Cubic La4NiCd from first principles

The starting structure is Materials Project mp-1211864.

VASP relaxed the atoms and the lattice in PBE, with PBE PAW potentials (Ni_pv, Cd, La), a 520 eV cutoff, Gaussian smearing of 0.1 eV and 3×3×3 k-points along the computed cell's own vectors. The spins are collinear and spin–orbit coupling is left out, so no moment has an orbital part. An atom's moment is the part within a sphere round it, so the atoms' moments needn't add up to the cell's.

Computing times, on virtual CPUs of a shared server
Method | k-points | Work | Runs | Total CPU time
PBE (VASP) | 3×3×3 | 1 cell of 24 atoms, relaxed | 5 | 7 h
A total includes any relaxation, mostly from another method's geometry, and further runs for band edges, spin states, other properties or references, whose cells and meshes can differ.

The PBE formation energy is against the pure elements, each relaxed by the same method, and has no fitted corrections. In a test on known compounds, such values lay typically 0.05 eV per atom from measured enthalpies, and over 0.18 in one case of ten. It doesn't show whether the crystal is stable against other compounds.

The crystal is cubic (F-43m). Its 24-atom cell in POSCAR format:
La4NiCd
1.0
0 7.0954 7.0954
7.0954 0 7.0954
7.0954 7.0954 0
Ni Cd La
4 4 16
Direct
0.8578 0.4265 0.8578
0.8578 0.8578 0.8578
0.4265 0.8578 0.8578
0.8578 0.8578 0.4265
0.4208 0.7377 0.4208
0.4208 0.4208 0.4208
0.7377 0.4208 0.4208
0.4208 0.4208 0.7377
0.6526 0.0423 0.6526
0.6526 0.6526 0.6526
0.0423 0.6526 0.6526
0.6526 0.6526 0.0423
0.8079 0.1921 0.1921
0.1921 0.8079 0.8079
0.1921 0.1921 0.8079
0.8079 0.8079 0.1921
0.8079 0.1921 0.8079
0.1921 0.8079 0.1921
0.4382 0.0618 0.0618
0.0618 0.4382 0.4382
0.0618 0.0618 0.4382
0.4382 0.4382 0.0618
0.4382 0.0618 0.4382
0.0618 0.4382 0.0618

Spin moments in μB, in the same order of atoms:
PBE: 0.00 0.00 0.00 0.00 0.00 0.00 0.00 0.00 0.00 0.00 0.00 0.00 0.00 0.00 0.00 0.00 0.00 0.00 0.00 0.00 0.00 0.00 0.00 0.00

Net spin moment of the 24-atom cell: PBE gives 0.00 μB
Formation energy: PBE gives −0.256 eV/atom
Volume: PBE gives 29.77 Å³ per atom

In PBE the state given has no atom with a moment of 0.1 μB or more, and no gap or one of under 0.1 eV. Its spins started with sizes of 1.5 μB on Ni. The crystal was first relaxed from a start with parallel spins, and two other patterns of signs were then tried at that geometry. Both ended with much the same moments as the first. An order that wasn't tried may lie lower. The relaxation kept the symmetry of the atoms and their starting spins. Any distortions of under 0.02 Å were then averaged out.

The measured lattice constant a is 14.274 Å (Schappacher et al., 2008), while PBE gives 14.191 Å.